Relaxed structures: WMoSSe3

One point defect at a time was put into WMoSSe3: S vacancy; W vacancy. The perfect cell has 24 atoms. Its lattice was held, and the atoms relaxed.

A neutral S vacancy in WMoSSe3 (P3m1), 24-atom cell, relaxed in PBE+D3(BJ) (VASP):
{"group": "P3m1", "cell": {"a": 6.49, "c": 12.601}, "sites": [["Mo", "1a", 0, 0, 0.7527], ["Mo", "3d", 0.5, 0.0001, 0.7532], ["S", "3d", 0.0013, 0.5006, 0.1216], ["Se", "1a", 0, 0, 0.3793], ["Se", "1b", "1/3", "2/3", 0.6193], ["Se", "1b", "1/3", "2/3", 0.8871], ["Se", "3d", 0.3325, 0.1662, 0.8871], ["Se", "3d", 0.3337, 0.1668, 0.6191], ["Se", "3d", 0.5025, 0.005, 0.3763], ["W", "1b", "1/3", "2/3", 0.2417], ["W", "3d", 0.3238, 0.1619, 0.2422]]}

A neutral W vacancy in WMoSSe3 (P3m1), 24-atom cell, spin-polarized, relaxed in PBE+D3(BJ) (VASP):
{"group": "P3m1", "cell": {"a": 6.49, "c": 12.601}, "sites": [["Mo", "1c", "2/3", "1/3", 0.7546], ["Mo", "3d", 0.1667, 0.3334, 0.7535], ["S", "1c", "2/3", "1/3", 0.12], ["S", "3d", 0.1628, 0.3256, 0.1251], ["Se", "1a", 0, 0, 0.6195], ["Se", "1a", 0, 0, 0.8873], ["Se", "1c", "2/3", "1/3", 0.3694], ["Se", "3d", 0.0011, 0.5006, 0.8879], ["Se", "3d", 0.1697, 0.3395, 0.3794], ["Se", "3d", 0.5006, 0.0013, 0.6198], ["W", "3d", 0.0119, 0.506, 0.2363]]}
